Relaxed structures: Ag4TeSe2

A uniaxial stress strained Ag4TeSe2 along [100]. Positive strain is tensile. Indices refer to the conventional cell of the ordered crystal (P1). The atoms and the rest of the lattice relaxed, so that the only stress is the imposed one.

Ag4TeSe2 (P1), -1% uniaxial strain along [100], relaxed in PBEsol (VASP):
14
Lattice="5.8837 0.0022 -0.0004 -0.8691 6.645 -0.1903 -1.5185 -3.4747 8.0362" pbc="T T T"
Ag 2.203 1.513 0.221
Se 4.801 1.853 1.09
Te 2.515 4.208 1.794
Se 1.45 -0.55 1.998
Ag 2.049 1.733 3.069
Ag -0.609 -1.324 3.546
Ag -0.836 2.599 3.523
Ag 2.969 -0.379 4.949
Se -0.588 0.624 5.25
Se 2.409 2.59 5.516
Te 1.24 -2.306 5.58
Ag 1.427 0.707 7.144
Ag -1.525 -0.042 7.511
Ag 3.439 2.81 7.816

Ag4TeSe2 (P1), +1% uniaxial strain along [100], relaxed in PBEsol (VASP):
14
Lattice="6.0026 -0.0016 -0.005 -0.8908 6.5375 -0.2055 -1.5531 -3.4363 8.0425" pbc="T T T"
Ag 2.261 1.467 0.204
Se 4.846 1.805 1.098
Te 2.548 4.157 1.772
Se 1.436 -0.564 1.99
Ag 2.098 1.698 3.047
Ag -0.642 -1.315 3.549
Ag -0.805 2.52 3.52
Ag 3.049 -0.36 4.947
Se -0.601 0.588 5.302
Se 2.447 2.542 5.494
Te 1.275 -2.26 5.565
Ag 1.465 0.688 7.138
Ag -1.588 -0.086 7.532
Ag 3.524 2.771 7.773

Ag4TeSe2 (P1), +2% uniaxial strain along [100], relaxed in PBEsol (VASP):
14
Lattice="6.062 -0.0023 0.0003 -0.9006 6.4811 -0.2197 -1.5609 -3.4227 8.0431" pbc="T T T"
Ag 2.292 1.453 0.196
Se 4.866 1.773 1.116
Te 2.567 4.128 1.761
Se 1.428 -0.576 1.979
Ag 2.108 1.676 3.034
Ag -0.65 -1.316 3.548
Ag -0.795 2.468 3.527
Ag 3.1 -0.352 4.94
Se -0.592 0.559 5.336
Se 2.48 2.518 5.474
Te 1.303 -2.236 5.557
Ag 1.509 0.682 7.135
Ag -1.626 -0.122 7.539
Ag 3.584 2.752 7.741

Ag4TeSe2 (P1), +2% uniaxial strain along [100], other dimensions held, relaxed in PBEsol (VASP):
14
Lattice="6.062 -0.0014 -0.0008 -0.8996 6.588 -0.2013 -1.5628 -3.4569 8.0426" pbc="T T T"
Ag 2.298 1.493 0.216
Se 4.892 1.844 1.101
Te 2.557 4.19 1.779
Se 1.458 -0.552 1.992
Ag 2.161 1.709 3.064
Ag -0.645 -1.34 3.528
Ag -0.77 2.544 3.519
Ag 3.089 -0.39 4.955
Se -0.626 0.575 5.281
Se 2.434 2.545 5.533
Te 1.291 -2.277 5.568
Ag 1.461 0.682 7.138
Ag -1.611 -0.064 7.527
Ag 3.575 2.841 7.784
